Relaxed structures: LuCr4Al8

One point defect at a time was put into LuCr4Al8: Al vacancy (14-fold site); Lu-on-Al antisite (12-fold site); Cr vacancy. The perfect cell has 26 atoms. Its lattice was held, and the atoms relaxed.

LuCr4Al8 (I4/mmm), spin-polarized, relaxed in PBEsol (our DFT code):
{"group": "I4/mmm", "cell": {"a": 8.778, "c": 5.006}, "sites": [["Al", "8i", 0, 0.3337, 0], ["Al", "8j", 0, 0.2198, 0.5], ["Cr", "8f", 0.25, 0.25, 0.25], ["Lu", "2a", 0, 0, 0]]}

LuCr4Al8 (started in I4/mmm), spin-polarized, relaxed in r2SCAN (VASP) (doubtful):
{"group": "C2/m", "cell": {"a": 10.165, "b": 8.851, "c": 5.0, "beta": 119.46}, "sites": [["Al", "4g", 0, 0.338, 0], ["Al", "4h", 0, 0.2211, 0.5], ["Al", "4i", 0.1621, 0.5, 0.6619], ["Al", "4i", 0.2211, 0, 0.721], ["Cr", "4e", 0.25, 0.25, 0], ["Cr", "4f", 0.25, 0.25, 0.5], ["Lu", "2a", 0, 0, 0]]}

A neutral Lu-on-Al antisite (12-fold site) in LuCr4Al8 (I4/mmm), 26-atom cell, spin-polarized, relaxed in PBEsol (our DFT code) (doubtful):
26
Lattice="-4.3888 -4.3888 -2.503 4.3888 -4.3888 -2.503 4.3888 -4.3888 7.509" pbc="T T T"
Lu 0.025 -8.794 -4.961
Cr -2.186 -6.58 -3.745
Cr 2.201 -6.606 -3.723
Al 1.94 -8.778 -2.503
Al -0.001 -6.868 -2.495
Al 1.434 -4.406 -2.396
Cr -2.197 -6.571 -1.258
Cr 2.191 -6.596 -1.245
Lu 0.025 -8.761 -0.045
Al 2.923 -8.755 0.015
Al 4.388 -6.298 -0.008
Al 0.016 -5.819 -0.028
Al 2.508 -4.389 0
Al 0.016 -2.959 0.028
Cr -2.187 -6.56 1.22
Cr 2.203 -6.587 1.242
Cr 2.209 -10.95 1.269
Al 1.434 -4.372 2.396
Al 4.346 -10.217 2.534
Al 1.843 -8.778 2.503
Al 4.346 -7.338 2.472
Al 0.026 -6.758 2.494
Cr 2.209 -6.605 3.737
Al 2.923 -8.8 4.992
Al 4.415 -6.409 5.015
Lu 2.451 -4.389 5.006

A neutral Lu-on-Al antisite (12-fold site) in LuCr4Al8 (I4/mmm), 26-atom cell, spin-polarized, relaxed in r2SCAN (VASP) (doubtful):
26
Lattice="-4.4255 -4.4255 -2.4998 4.4255 -4.4255 -2.4998 4.4255 -4.4255 7.4993" pbc="T T T"
Lu 0.034 -8.853 -4.933
Cr 2.212 -6.676 -3.726
Cr -2.205 -6.642 -3.735
Al 1.963 -8.851 -2.5
Al -0.003 -6.963 -2.494
Al 1.383 -4.441 -2.411
Cr 2.207 -6.636 -1.245
Lu 0.034 -8.849 -0.067
Al 2.994 -8.822 0.017
Al 4.422 -6.313 -0.005
Al 0.006 -5.789 -0.031
Al 2.512 -4.425 0
Al 0.006 -3.062 0.031
Cr -2.214 -6.601 1.226
Cr 2.22 -6.634 1.236
Cr 2.207 -2.215 1.245
Cr 2.231 -11.02 1.264
Al 1.383 -4.41 2.411
Al 4.391 -10.211 2.541
Al 1.829 -8.851 2.5
Al 4.391 -7.491 2.459
Al 0.033 -6.802 2.5
Cr 2.231 -6.682 3.736
Al 2.994 -8.88 4.982
Al 4.459 -6.474 4.999
Lu 2.533 -4.425 5

A neutral Cr vacancy in LuCr4Al8 (I4/mmm), 26-atom cell, spin-polarized, relaxed in PBEsol (our DFT code) (doubtful):
25
Lattice="-4.3888 -4.3888 -2.503 4.3888 -4.3888 -2.503 4.3888 -4.3888 7.509" pbc="T T T"
Al 1.969 -8.717 -2.521
Al 0.04 -6.802 -2.519
Al 1.414 -4.373 -2.448
Cr 2.194 -2.194 -1.252
Cr 2.193 -6.584 -1.162
Cr -2.198 -6.525 -1.241
Al 2.946 -8.824 0.005
Al 4.417 -6.289 0.016
Al -0.039 -5.801 -0.004
Al 2.48 -4.345 0.019
Al 0.019 -2.943 0.038
Lu 0 0 0
Cr 2.194 -6.583 1.252
Al 4.37 -10.224 2.465
Al 1.909 -8.822 2.484
Al 4.428 -7.365 2.507
Al -0.028 -6.878 2.487
Lu 4.389 -4.389 2.503
Al 1.443 -4.342 2.498
Cr 2.196 -6.582 3.665
Cr 6.587 -6.642 3.744
Cr 2.194 -2.194 3.755
Al 2.975 -8.793 4.951
Al 4.349 -6.364 5.022
Al 2.42 -4.449 5.024

A neutral Cr vacancy in LuCr4Al8 (I4/mmm), 26-atom cell, spin-polarized, relaxed in r2SCAN (VASP) (doubtful):
25
Lattice="-4.4255 -4.4255 -2.4998 4.4255 -4.4255 -2.4998 4.4255 -4.4255 7.4993" pbc="T T T"
Al 1.982 -8.788 -2.523
Al 0.057 -6.891 -2.549
Al 1.379 -4.423 -2.456
Cr -2.203 -6.589 -1.246
Cr 2.235 -6.613 -1.244
Cr 2.213 -2.213 -1.25
Al 3.028 -8.862 0.013
Al 4.44 -6.32 0.009
Al 0.008 -5.785 -0.013
Al 2.511 -4.399 0.023
Al 0.016 -3.061 0.019
Lu 0 0 0
Cr 2.213 -6.638 1.25
Al 4.41 -10.216 2.481
Al 1.915 -8.878 2.477
Al 4.418 -7.492 2.513
Al -0.015 -6.957 2.491
Al 1.398 -4.415 2.486
Lu 4.425 -4.425 2.5
Cr 2.19 -6.663 3.744
Cr 6.628 -6.688 3.746
Cr 2.213 -2.213 3.75
Al 3.047 -8.854 4.955
Al 4.369 -6.386 5.049
Al 2.444 -4.488 5.023
